Magnetic moments of LaNi4C (P6/mmm)

The starting structure is that of LaCo4B (P6/mmm), with Co replaced by Ni, and B replaced by C.

Method
VASP relaxed the atoms and the lattice in PBE, with PBE PAW potentials (C, Ni_pv, La), a 520 eV cutoff, Gaussian smearing of 0.1 eV and 6×6×4 k-points along the computed cell's own vectors. The spins are collinear and spin–orbit coupling is left out, so no moment has an orbital part. An atom's moment is the part within a sphere round it, so the atoms' moments needn't add up to the cell's.

Computing times, on virtual CPUs of a shared Intel Xeon server
Method | k-points | Work | Runs | Total CPU time
PBE (VASP) | 6×6×4 | 1 cell of 12 atoms, relaxed | 6 | 16 h
A total includes any relaxation, mostly from another method's geometry, and further runs for band edges, spin states, other properties or references, whose cells and meshes can differ.

The PBE formation energy is against the pure elements, each relaxed by the same method, and has no fitted corrections. In a test on known compounds, such values lay typically 0.05 eV per atom from measured enthalpies, and over 0.18 in one case of ten. It doesn't show whether the crystal is stable against other compounds.

Results
Property | Method and value
Net spin moment of the 12-atom cell | PBE gives 0.00 μB
Formation energy | PBE gives −0.204 eV/atom
Volume | PBE gives 12.90 Å³ per atom

In PBE the state given has no atom with a moment of 0.1 μB or more, and no gap or one of under 0.1 eV. Its spins started with sizes of 1.5 μB on Ni. The crystal was first relaxed from a start with parallel spins, and two other patterns of signs were then tried at that geometry. Both ended with much the same moments as the first. An order that wasn't tried may lie lower. The relaxation kept the symmetry of the atoms and their starting spins. Any distortions of under 0.02 Å were then averaged out.

Structure
The crystal is hexagonal (P6/mmm). Its 12-atom cell in fractional coordinates:
a, b, c = 5.131, 5.131, 6.788 Å; α, β, γ = 90°, 90°, 120°
C 0.3333 0.6667 0
C 0.6667 0.3333 0
Ni 0.3333 0.6667 0.5
Ni 0.6667 0.3333 0.5
Ni 0.5 0 0.8064
Ni 0 0.5 0.8064
Ni 0.5 0.5 0.8064
Ni 0.5 0 0.1936
Ni 0 0.5 0.1936
Ni 0.5 0.5 0.1936
La 0 0 0
La 0 0 0.5

Spin moments in μB, in the same order of atoms:
PBE: 0.00 0.00 0.00 0.00 0.00 0.00 0.00 0.00 0.00 0.00 0.00 0.00